Relaxed structures: SnSb

Hydrostatic pressure was applied to SnSb. The atoms and the lattice relaxed at each pressure.

SnSb (P6/mmm), unstable to distortion according to a learned potential, relaxed in r2SCAN (VASP):
{"group": "P6/mmm", "cell": {"a": 3.248, "c": 6.161}, "sites": [["Sb", "1b", 0, 0, 0.5], ["Sn", "1a", 0, 0, 0]]}

SnSb (P6/mmm), unstable to distortion according to a learned potential, relaxed in PBEsol (VASP):
{"group": "P6/mmm", "cell": {"a": 3.218, "c": 6.108}, "sites": [["Sb", "1b", 0, 0, 0.5], ["Sn", "1a", 0, 0, 0]]}

SnSb (P6/mmm), unstable to distortion according to a learned potential, relaxed in LDA (CP2K):
{"group": "P6/mmm", "cell": {"a": 3.204, "c": 6.051}, "sites": [["Sb", "1b", 0, 0, 0.5], ["Sn", "1a", 0, 0, 0]]}

SnSb (P6/mmm), at 1.5 GPa, relaxed in r2SCAN (VASP):
{"group": "P6/mmm", "cell": {"a": 3.222, "c": 6.099}, "sites": [["Sb", "1b", 0, 0, 0.5], ["Sn", "1a", 0, 0, 0]]}

SnSb (P6/mmm), at 1.5 GPa, relaxed in PBEsol (VASP):
{"group": "P6/mmm", "cell": {"a": 3.193, "c": 6.051}, "sites": [["Sb", "1b", 0, 0, 0.5], ["Sn", "1a", 0, 0, 0]]}

SnSb (P6/mmm), at 1.5 GPa, relaxed in LDA (CP2K):
{"group": "P6/mmm", "cell": {"a": 3.179, "c": 5.996}, "sites": [["Sb", "1b", 0, 0, 0.5], ["Sn", "1a", 0, 0, 0]]}

SnSb (P6/mmm), at 3 GPa, relaxed in r2SCAN (VASP):
{"group": "P6/mmm", "cell": {"a": 3.199, "c": 6.046}, "sites": [["Sb", "1b", 0, 0, 0.5], ["Sn", "1a", 0, 0, 0]]}

SnSb (P6/mmm), at 3 GPa, relaxed in PBEsol (VASP):
{"group": "P6/mmm", "cell": {"a": 3.171, "c": 6.0}, "sites": [["Sb", "1b", 0, 0, 0.5], ["Sn", "1a", 0, 0, 0]]}

SnSb (P6/mmm), at 3 GPa, relaxed in LDA (CP2K):
{"group": "P6/mmm", "cell": {"a": 3.157, "c": 5.948}, "sites": [["Sb", "1b", 0, 0, 0.5], ["Sn", "1a", 0, 0, 0]]}

SnSb (P6/mmm), at 6 GPa, relaxed in r2SCAN (VASP):
{"group": "P6/mmm", "cell": {"a": 3.159, "c": 5.961}, "sites": [["Sb", "1b", 0, 0, 0.5], ["Sn", "1a", 0, 0, 0]]}

SnSb (P6/mmm), at 6 GPa, relaxed in PBEsol (VASP):
{"group": "P6/mmm", "cell": {"a": 3.133, "c": 5.918}, "sites": [["Sb", "1b", 0, 0, 0.5], ["Sn", "1a", 0, 0, 0]]}

SnSb (P6/mmm), at 6 GPa, relaxed in LDA (CP2K):
{"group": "P6/mmm", "cell": {"a": 3.119, "c": 5.868}, "sites": [["Sb", "1b", 0, 0, 0.5], ["Sn", "1a", 0, 0, 0]]}
